Relaxed structures: TiNbN2

Films of TiNbN2 with (11-20) faces were cut to different thicknesses. Each has the bulk's composition, and bare surfaces. The in-plane lattice was held at the bulk's, and all atoms relaxed.

The (11-20) surface of TiNbN2 (P-6m2), 4.4 Å film, relaxed in PBEsol (Quantum ESPRESSO):
12
Lattice="5.5193 0 0 0 5.0338 0 0 0 15.9069" pbc="T T F"
N 1.376 0.726 6.649
N 4.143 0.726 6.649
Nb 2.76 4.282 6.566
Ti 0 4.372 6.645
Ti 0 1.608 7.953
Nb 2.76 1.684 7.953
N 1.375 3.35 7.953
N 4.145 3.35 7.953
N 1.376 0.726 9.258
N 4.143 0.726 9.258
Nb 2.76 4.282 9.341
Ti 0 4.372 9.262

The (11-20) surface of TiNbN2 (P-6m2), 5.8 Å film, relaxed in PBEsol (Quantum ESPRESSO):
16
Lattice="5.5193 0 0 0 5.0338 0 0 0 17.3603" pbc="T T F"
Nb 2.76 4.302 6.571
N 1.366 0.716 6.684
N 4.153 0.716 6.684
Ti 0 4.37 6.676
Ti 0 1.662 7.945
N 1.369 3.35 7.913
N 4.15 3.35 7.913
Nb 2.76 1.67 7.951
N 1.369 0.833 9.447
N 4.15 0.833 9.447
Ti 0 4.179 9.415
Nb 2.76 4.187 9.41
Ti 0 1.853 10.684
N 1.366 3.233 10.677
N 4.153 3.233 10.677
Nb 2.76 1.785 10.789

The (11-20) surface of TiNbN2 (P-6m2), 7.3 Å film, relaxed in PBEsol (Quantum ESPRESSO):
20
Lattice="5.5193 0 0 0 5.0338 0 0 0 18.8137" pbc="T T F"
Nb 2.76 4.281 6.558
N 1.38 0.709 6.685
N 4.14 0.709 6.685
Ti 0 4.377 6.691
Nb 2.76 1.685 7.942
N 1.367 3.348 7.924
N 4.152 3.348 7.924
Ti 0 1.64 7.951
N 1.358 0.863 9.407
N 4.161 0.863 9.407
Ti 0 4.223 9.407
Nb 2.76 4.19 9.407
Ti 0 1.64 10.862
Nb 2.76 1.685 10.871
N 1.367 3.348 10.89
N 4.152 3.348 10.89
N 1.38 0.709 12.129
N 4.14 0.709 12.129
Ti 0 4.377 12.122
Nb 2.76 4.281 12.255

The (11-20) surface of TiNbN2 (P-6m2), 8.7 Å film, relaxed in PBEsol (Quantum ESPRESSO):
24
Lattice="5.5193 0 0 0 5.0338 0 0 0 20.2672" pbc="T T F"
Nb 2.76 4.284 6.551
N 1.379 0.711 6.684
N 4.14 0.711 6.684
Ti 0 4.372 6.689
Ti 0 1.642 7.948
Nb 2.76 1.677 7.942
N 1.369 3.346 7.919
N 4.15 3.346 7.919
N 1.359 0.855 9.414
N 4.16 0.855 9.414
Ti 0 4.207 9.42
Nb 2.76 4.196 9.404
Ti 0 1.69 10.848
Nb 2.76 1.679 10.863
N 1.359 3.372 10.854
N 4.16 3.372 10.854
N 1.369 0.829 12.348
N 4.15 0.829 12.348
Ti 0 4.159 12.319
Nb 2.76 4.194 12.325
Ti 0 1.855 13.578
N 1.379 3.228 13.583
N 4.14 3.228 13.583
Nb 2.76 1.767 13.716
